Crystal record: Ru3Ni2Cu (C2)

The starting structure is that of Ni (Fm-3m), with 1/2 of the Ni replaced by Ru and 1/6 of the Ni replaced by Cu in one ordered arrangement.

Method
Structure relaxed by PBEsol in our DFT code. Also run on that structure: the hybrid HSE06 (our DFT code) and the hybrid HSEsol (our DFT code). Relaxed separately: the machine-learned potential PET-OMat-S.

Computing times, on virtual CPUs of a shared AMD EPYC server
Method | k-points | One run
PBEsol (our DFT code) | 10×10×9 | 1.9 min on 1 CPU
r2SCAN (our DFT code) | 10×10×9 | 2.1 min on 1 CPU
v2-sregTM (VASP) | 10×10×9 | not given
HSE06 (our DFT code) | 8×8×7 | 2.5 min on 6 CPUs
HSEsol (our DFT code) | 8×8×7 | 87 s on 6 CPUs
PET-OMat-S | n/a | under 1 s on 1 CPU
PBEsol+DMFT (w2dynamics) | 8×10×10 | not given
One run is the wall time to compute the 6-atom cell from scratch, at fixed geometry with those k-points, plus any analysis of its bands, orbitals and charges, which differs between methods. DMFT's k-points and times are for primitive cells, which can have fewer atoms, and one run covers its bands and all the iterations of its loop.

The properties listed below are for a state with no moment on Ni. HSE06 tends to make a metal's bands too wide and its moments too large, so a GGA is often nearer to measurement. HSEsol tends to make a metal's bands too wide and its moments too large, so a GGA is often nearer to measurement. HSEsol is HSE06's screened hybrid on PBEsol in place of PBE. The density of states is a broadened average over interpolated bands, and can be 20% or more from the value at the Fermi level itself.

Properties
Property | Method and value
Formation energy (eV/atom) | PBEsol gives 0.173, PET-OMat-S gives 0.172
Volume per atom (Å³) | PBEsol gives 12.12, PET-OMat-S gives 12.56
Bulk modulus (GPa) | PET-OMat-S gives 222
Density of states within 0.4 eV of E_F (states/eV per atom) | PBEsol gives 1.26, HSE06 gives 0.80, HSEsol gives 0.80

It has no band gap in PBEsol, and the states at the Fermi level are mainly Ru d and Ni d. It has none in HSE06 or HSEsol either. Dynamical mean-field theory (PBEsol+DMFT in w2dynamics; U = 9.4 eV and J = 0.98 eV on Cu d; U = 8.5 eV and J = 0.93 eV on Ni d; U = 4.7 eV and J = 0.62 eV on Ru d) describes the paramagnet at 600 K. Such results depend on U and J. The paramagnet is a Fermi liquid. It has a mass enhancement of 1.4 and no large unscreened d moment.

Stability
At 0 K, PET-OMat-S finds no imaginary vibration in a supercell of 48 atoms. In PBEsol it is unstable against its elements.

Structure
{"space_group": "C2 (No. 5)", "abc_angstrom": [4.472, 7.714, 4.457], "angles": [90, 108.97, 90], "sites": [["Ni", "2a", 0, 0.9976, 0], ["Ni", "2b", 0, 0.834, 0.5], ["Cu", "2b", 0, 0.5027, 0.5], ["Ru", "2a", 0, 0.3307, 0], ["Ru", "2a", 0, 0.6667, 0], ["Ru", "2b", 0, 0.1684, 0.5]]}